Relaxed structures: HfZr3STe7

Biaxial strain was applied to HfZr3STe7 in the (0001) plane. Positive strain is tensile. Indices refer to the conventional cell of the ordered crystal (P3m1). The atoms and the rest of the lattice relaxed, so that the only stress is the imposed one.

HfZr3STe7 (P3m1), -1.6% biaxial strain in the (0001) plane, relaxed in r2SCAN+D3(BJ) (VASP):
{"group": "P3m1", "cell": {"a": 3.874, "c": 26.826}, "sites": [["Hf", "1b", "1/3", "2/3", 0.9969], ["S", "1a", 0, 0, 0.6908], ["Te", "1a", 0, 0, 0.1837], ["Te", "1a", 0, 0, 0.4381], ["Te", "1a", 0, 0, 0.9304], ["Te", "1c", "2/3", "1/3", 0.0633], ["Te", "1c", "2/3", "1/3", 0.3195], ["Te", "1c", "2/3", "1/3", 0.574], ["Te", "1c", "2/3", "1/3", 0.8078], ["Zr", "1b", "1/3", "2/3", 0.2516], ["Zr", "1b", "1/3", "2/3", 0.506], ["Zr", "1b", "1/3", "2/3", 0.7378]]}

HfZr3STe7 (P3m1), -1.6% biaxial strain in the (0001) plane, relaxed in rev-vdW-DF2 (VASP):
{"group": "P3m1", "cell": {"a": 3.833, "c": 26.743}, "sites": [["Hf", "1b", "1/3", "2/3", 0.9968], ["S", "1a", 0, 0, 0.6896], ["Te", "1a", 0, 0, 0.1819], ["Te", "1a", 0, 0, 0.4364], ["Te", "1a", 0, 0, 0.9286], ["Te", "1c", "2/3", "1/3", 0.0652], ["Te", "1c", "2/3", "1/3", 0.321], ["Te", "1c", "2/3", "1/3", 0.5755], ["Te", "1c", "2/3", "1/3", 0.8097], ["Zr", "1b", "1/3", "2/3", 0.2514], ["Zr", "1b", "1/3", "2/3", 0.5059], ["Zr", "1b", "1/3", "2/3", 0.7381]]}

HfZr3STe7 (P3m1), -0.8% biaxial strain in the (0001) plane, relaxed in r2SCAN+D3(BJ) (VASP):
{"group": "P3m1", "cell": {"a": 3.906, "c": 26.711}, "sites": [["Hf", "1b", "1/3", "2/3", 0.9967], ["S", "1a", 0, 0, 0.6912], ["Te", "1a", 0, 0, 0.184], ["Te", "1a", 0, 0, 0.4385], ["Te", "1a", 0, 0, 0.9305], ["Te", "1c", "2/3", "1/3", 0.063], ["Te", "1c", "2/3", "1/3", 0.3193], ["Te", "1c", "2/3", "1/3", 0.5738], ["Te", "1c", "2/3", "1/3", 0.8075], ["Zr", "1b", "1/3", "2/3", 0.2517], ["Zr", "1b", "1/3", "2/3", 0.506], ["Zr", "1b", "1/3", "2/3", 0.7377]]}

HfZr3STe7 (P3m1), -0.8% biaxial strain in the (0001) plane, relaxed in rev-vdW-DF2 (VASP):
{"group": "P3m1", "cell": {"a": 3.864, "c": 26.553}, "sites": [["Hf", "1b", "1/3", "2/3", 0.9969], ["S", "1a", 0, 0, 0.6901], ["Te", "1a", 0, 0, 0.1818], ["Te", "1a", 0, 0, 0.4363], ["Te", "1a", 0, 0, 0.9287], ["Te", "1c", "2/3", "1/3", 0.0651], ["Te", "1c", "2/3", "1/3", 0.3207], ["Te", "1c", "2/3", "1/3", 0.5753], ["Te", "1c", "2/3", "1/3", 0.8099], ["Zr", "1b", "1/3", "2/3", 0.2512], ["Zr", "1b", "1/3", "2/3", 0.5057], ["Zr", "1b", "1/3", "2/3", 0.7383]]}

HfZr3STe7 (P3m1), +0.8% biaxial strain in the (0001) plane, relaxed in r2SCAN+D3(BJ) (VASP):
{"group": "P3m1", "cell": {"a": 3.969, "c": 26.494}, "sites": [["Hf", "1b", "1/3", "2/3", 0.9965], ["S", "1a", 0, 0, 0.692], ["Te", "1a", 0, 0, 0.1845], ["Te", "1a", 0, 0, 0.4393], ["Te", "1a", 0, 0, 0.9308], ["Te", "1c", "2/3", "1/3", 0.0623], ["Te", "1c", "2/3", "1/3", 0.3187], ["Te", "1c", "2/3", "1/3", 0.5735], ["Te", "1c", "2/3", "1/3", 0.807], ["Zr", "1b", "1/3", "2/3", 0.2516], ["Zr", "1b", "1/3", "2/3", 0.5063], ["Zr", "1b", "1/3", "2/3", 0.7375]]}

HfZr3STe7 (P3m1), +0.8% biaxial strain in the (0001) plane, relaxed in rev-vdW-DF2 (VASP):
{"group": "P3m1", "cell": {"a": 3.926, "c": 26.214}, "sites": [["Hf", "1b", "1/3", "2/3", 0.9967], ["S", "1a", 0, 0, 0.6911], ["Te", "1a", 0, 0, 0.1821], ["Te", "1a", 0, 0, 0.4364], ["Te", "1a", 0, 0, 0.9289], ["Te", "1c", "2/3", "1/3", 0.0647], ["Te", "1c", "2/3", "1/3", 0.3204], ["Te", "1c", "2/3", "1/3", 0.5748], ["Te", "1c", "2/3", "1/3", 0.8098], ["Zr", "1b", "1/3", "2/3", 0.2512], ["Zr", "1b", "1/3", "2/3", 0.5056], ["Zr", "1b", "1/3", "2/3", 0.7383]]}

HfZr3STe7 (P3m1), +1.6% biaxial strain in the (0001) plane, relaxed in r2SCAN+D3(BJ) (VASP):
{"group": "P3m1", "cell": {"a": 4.0, "c": 26.372}, "sites": [["Hf", "1b", "1/3", "2/3", 0.9964], ["S", "1a", 0, 0, 0.6925], ["Te", "1a", 0, 0, 0.1847], ["Te", "1a", 0, 0, 0.4396], ["Te", "1a", 0, 0, 0.9309], ["Te", "1c", "2/3", "1/3", 0.062], ["Te", "1c", "2/3", "1/3", 0.3184], ["Te", "1c", "2/3", "1/3", 0.5734], ["Te", "1c", "2/3", "1/3", 0.8068], ["Zr", "1b", "1/3", "2/3", 0.2515], ["Zr", "1b", "1/3", "2/3", 0.5064], ["Zr", "1b", "1/3", "2/3", 0.7374]]}

HfZr3STe7 (P3m1), +1.6% biaxial strain in the (0001) plane, relaxed in rev-vdW-DF2 (VASP):
{"group": "P3m1", "cell": {"a": 3.957, "c": 26.079}, "sites": [["Hf", "1b", "1/3", "2/3", 0.9966], ["S", "1a", 0, 0, 0.6915], ["Te", "1a", 0, 0, 0.1823], ["Te", "1a", 0, 0, 0.4368], ["Te", "1a", 0, 0, 0.929], ["Te", "1c", "2/3", "1/3", 0.0644], ["Te", "1c", "2/3", "1/3", 0.3202], ["Te", "1c", "2/3", "1/3", 0.5746], ["Te", "1c", "2/3", "1/3", 0.8096], ["Zr", "1b", "1/3", "2/3", 0.2513], ["Zr", "1b", "1/3", "2/3", 0.5057], ["Zr", "1b", "1/3", "2/3", 0.7381]]}

HfZr3STe7 (P3m1), +1.6% biaxial strain in the (0001) plane, other dimensions held, relaxed in r2SCAN+D3(BJ) (VASP):
{"group": "P3m1", "cell": {"a": 4.0, "c": 26.601}, "sites": [["Hf", "1b", "1/3", "2/3", 0.9967], ["S", "1a", 0, 0, 0.6928], ["Te", "1a", 0, 0, 0.1852], ["Te", "1a", 0, 0, 0.4398], ["Te", "1a", 0, 0, 0.9317], ["Te", "1c", "2/3", "1/3", 0.0617], ["Te", "1c", "2/3", "1/3", 0.318], ["Te", "1c", "2/3", "1/3", 0.5726], ["Te", "1c", "2/3", "1/3", 0.8064], ["Zr", "1b", "1/3", "2/3", 0.2516], ["Zr", "1b", "1/3", "2/3", 0.5061], ["Zr", "1b", "1/3", "2/3", 0.7374]]}

HfZr3STe7 (P3m1), +1.6% biaxial strain in the (0001) plane, other dimensions held, relaxed in rev-vdW-DF2 (VASP):
{"group": "P3m1", "cell": {"a": 3.957, "c": 26.366}, "sites": [["Hf", "1b", "1/3", "2/3", 0.9969], ["S", "1a", 0, 0, 0.692], ["Te", "1a", 0, 0, 0.183], ["Te", "1a", 0, 0, 0.4371], ["Te", "1a", 0, 0, 0.9298], ["Te", "1c", "2/3", "1/3", 0.064], ["Te", "1c", "2/3", "1/3", 0.3196], ["Te", "1c", "2/3", "1/3", 0.5737], ["Te", "1c", "2/3", "1/3", 0.809], ["Zr", "1b", "1/3", "2/3", 0.2513], ["Zr", "1b", "1/3", "2/3", 0.5054], ["Zr", "1b", "1/3", "2/3", 0.7382]]}
